Relaxed structures: CdHgZnTe3

Films of CdHgZnTe3 with (11-20) faces were cut to different thicknesses. Each has the bulk's composition, and bare surfaces. Indices refer to the conventional cell of the ordered crystal (P3m1). The in-plane lattice was held at the bulk's, and all atoms relaxed.

The (11-20) surface of CdHgZnTe3 (P3m1), 4.5 Å film, relaxed in r2SCAN (VASP):
12
Lattice="11.1625 0 0 0 7.8467 0 0 0 15.2467" pbc="T T F"
Te 2.62 4.195 6.14
Te 9.985 1.417 6.195
Te 6.508 6.731 6.436
Cd 0.08 3.698 7.215
Zn 7.63 1.094 7.256
Hg 3.873 6.406 7.341
Hg 3.873 2.482 7.906
Zn 7.63 5.017 7.991
Cd 0.08 7.621 8.032
Te 6.508 2.808 8.81
Te 2.62 0.271 9.107
Te 9.985 5.34 9.052

The (11-20) surface of CdHgZnTe3 (P3m1), 4.5 Å film, relaxed in PBEsol (VASP):
12
Lattice="11.0465 0 0 0 7.7836 0 0 0 15.2467" pbc="T T F"
Te 9.882 1.414 6.195
Te 2.598 4.133 6.153
Te 6.441 6.694 6.414
Cd 0.078 3.67 7.231
Zn 7.546 1.102 7.271
Hg 3.833 6.337 7.317
Hg 3.833 2.445 7.929
Zn 7.546 4.994 7.976
Cd 0.078 7.562 8.016
Te 6.441 2.802 8.833
Te 2.598 0.241 9.094
Te 9.882 5.306 9.052

The (11-20) surface of CdHgZnTe3 (P3m1), 6.7 Å film, relaxed in r2SCAN (VASP):
18
Lattice="11.1625 0 0 0 7.8467 0 0 0 17.4934" pbc="T T F"
Te 10.036 1.282 6.246
Te 2.804 3.902 6.193
Te 6.666 6.616 6.473
Cd 0.115 3.682 6.884
Hg 3.954 6.317 6.964
Zn 7.601 1.12 7.112
Te 2.607 0.178 8.747
Cd 10.902 0.238 8.747
Te 6.479 2.823 8.747
Hg 3.51 2.92 8.747
Zn 7.362 5.417 8.747
Te 10.042 5.358 8.747
Zn 7.601 1.12 10.382
Hg 3.954 6.317 10.529
Cd 0.115 3.682 10.61
Te 6.666 6.616 11.02
Te 10.036 1.282 11.248
Te 2.804 3.902 11.3

The (11-20) surface of CdHgZnTe3 (P3m1), 6.7 Å film, relaxed in PBEsol (VASP):
18
Lattice="11.0465 0 0 0 7.7836 0 0 0 17.4934" pbc="T T F"
Te 2.78 3.863 6.215
Te 9.943 1.263 6.257
Te 6.596 6.562 6.478
Cd 0.117 3.646 6.914
Hg 3.902 6.266 6.984
Zn 7.521 1.115 7.126
Te 2.574 0.185 8.747
Cd 10.779 0.24 8.747
Te 6.408 2.818 8.747
Hg 3.496 2.883 8.747
Te 9.932 5.321 8.747
Zn 7.273 5.391 8.747
Zn 7.521 1.115 10.367
Hg 3.902 6.266 10.509
Cd 0.117 3.646 10.579
Te 6.596 6.562 11.016
Te 9.943 1.263 11.236
Te 2.78 3.863 11.279

The (11-20) surface of CdHgZnTe3 (P3m1), 9.0 Å film, relaxed in r2SCAN (VASP):
24
Lattice="11.1625 0 0 0 7.8467 0 0 0 19.7401" pbc="T T F"
Te 10.037 1.313 6.147
Te 2.746 4.007 6.064
Te 6.64 6.603 6.49
Cd 0.129 3.652 6.996
Hg 3.942 6.3 7.129
Zn 7.669 1.061 7.176
Hg 3.726 2.649 8.288
Cd 11.028 0.126 8.489
Zn 7.373 5.339 8.67
Te 6.548 2.744 8.82
Te 10.042 5.322 8.843
Te 2.675 0.118 8.945
Te 2.675 4.041 10.795
Te 10.042 1.399 10.897
Te 6.548 6.667 10.92
Zn 7.373 1.415 11.07
Cd 11.028 4.049 11.251
Hg 3.726 6.572 11.452
Hg 3.942 2.377 12.611
Zn 7.669 4.985 12.564
Cd 0.129 7.576 12.744
Te 6.64 2.68 13.25
Te 10.037 5.236 13.593
Te 2.746 0.084 13.676

The (11-20) surface of CdHgZnTe3 (P3m1), 9.0 Å film, relaxed in PBEsol (VASP):
24
Lattice="11.0465 0 0 0 7.7836 0 0 0 19.7401" pbc="T T F"
Te 2.728 3.939 6.109
Te 9.935 1.294 6.173
Te 6.586 6.54 6.501
Cd 0.131 3.613 7.027
Hg 3.908 6.23 7.122
Zn 7.58 1.051 7.209
Hg 3.662 2.688 8.406
Cd 10.904 0.127 8.507
Zn 7.298 5.304 8.69
Te 6.476 2.735 8.842
Te 2.649 0.116 8.916
Te 9.945 5.281 8.855
Te 2.649 4.007 10.824
Te 9.945 1.389 10.885
Te 6.476 6.627 10.898
Zn 7.298 1.412 11.05
Cd 10.904 4.019 11.233
Hg 3.662 6.58 11.334
Zn 7.58 4.943 12.531
Hg 3.908 2.338 12.618
Cd 0.131 7.505 12.713
Te 6.586 2.648 13.239
Te 2.728 0.047 13.632
Te 9.935 5.186 13.567
